MoCoSe2 (P-4m2)

This crystal was derived from VCoSe2 (P-4m2) by replacing V by Mo.

Structure relaxed by r2SCAN+rVV10 in our DFT code. Also run on that structure: the hybrid HSE06 (our DFT code). Relaxed separately: rVV10 (our DFT code).

Computing times, on virtual CPUs of a shared AMD EPYC server
Method | k-points | One run
r2SCAN+rVV10 (our DFT code) | 9×9×6 | 82 s on 1 CPU
rVV10 (our DFT code) | 9×9×6 | 45 s on 1 CPU
r2SCAN+SOC (VASP) | 9×9×6 | not given
r2SCAN (VASP) | 9×9×6 | not given
MS-PBEl (VASP) | 9×9×6 | not given
HISS (our DFT code) | 5×5×3 | 1.7 min on 1 CPU
HSE06 (our DFT code) | 7×7×5 | 78 s on 4 CPUs
HSE06 (VASP) | 8×8×6 | not given
RPA@PBEsol (VASP) | n/a | not given
PBEsol+DMFT (w2dynamics) | 12×12×8 | not given
One run is the wall time to compute the 4-atom cell from scratch, at fixed geometry with those k-points, plus any analysis of its bands, orbitals and charges, which differs between methods. HSE06 (VASP) takes its exact exchange from every second k-point along each axis. The RPA's time for a cell covers about twenty starts of its program, on the primitive cell and several k-meshes, which count as one run. DMFT's k-points and times are for primitive cells, which can have fewer atoms, and one run covers its bands and all the iterations of its loop.

r2SCAN+rVV10 tends to overstate a metal's moments. HSE06 tends to make a metal's bands too wide and its moments too large, so a GGA is often nearer to measurement. The density of states is a broadened average over interpolated bands, and can be 20% or more from the value at the Fermi level itself. Bulk MoCoSe2 was computed with parallel spins. At its relaxed geometry under rVV10, the lower of two antiparallel starts ends about 15 meV per magnetic atom lower, so the moment, gap and stability given are not the ground state's. That test may not hold for r2SCAN+rVV10, which finds much larger moments.

The crystal is tetragonal (P-4m2). Its primitive cell in JSON:
{"lattice_angstrom": [[3.6838, 0.0, 0.0], [0.0, 3.6838, 0.0], [0.0, 0.0, 5.9074]], "species": ["Mo", "Co", "Se", "Se"], "fractional": [[0.5, 0.5, 0.0], [0.0, 0.0, 0.0], [0.0, 0.5, 0.2757], [0.5, 0.0, 0.7243]]}

Property | Method and value
Formation energy (eV/atom) | r2SCAN+rVV10 gives −0.248, rVV10 gives −0.171
Spin moment per atom (μB) | r2SCAN+rVV10 gives 0.37, HSE06 gives 0.38, rVV10 gives 0.33
Volume per atom (Å³) | r2SCAN+rVV10 gives 20.04, rVV10 gives 20.75
Bulk modulus (GPa) | r2SCAN+rVV10 gives 43, rVV10 gives 43
Density of states at E_F (states/eV per atom) | r2SCAN+rVV10 gives 0.36, HSE06 gives 0.20, rVV10 gives 0.66

It has no band gap in r2SCAN+rVV10, and the states at the Fermi level are mainly Mo d and Co d. It has none in HSE06 either. Dynamical mean-field theory (PBEsol+DMFT in w2dynamics; U = 7.3 eV and J = 0.88 eV on Co d; U = 3.2 eV and J = 0.53 eV on Mo d; a static U of 3 eV on Se p) describes the paramagnet at 600 K. Such results depend on U and J, and some true Mott insulators stay metals. The paramagnet is a Fermi liquid. It has a mass enhancement of 1.6 and no large unscreened d moment.

At 0 K, rVV10 finds no imaginary vibration at the zone centre. The RPA's numerical error is about 5 meV per atom in a crystal with a clear gap and 15 in one without (40 in a magnetic metal), or at times three times that, so it doesn't resolve smaller differences. Its formation energies count from magnetic elements whose own energies can be 0.1 to 0.2 eV per atom off. In RPA@PBEsol (VASP), at the r2SCAN+rVV10 geometry and so with some strain energy, this crystal's formation energy from the elements is −0.240 eV/atom.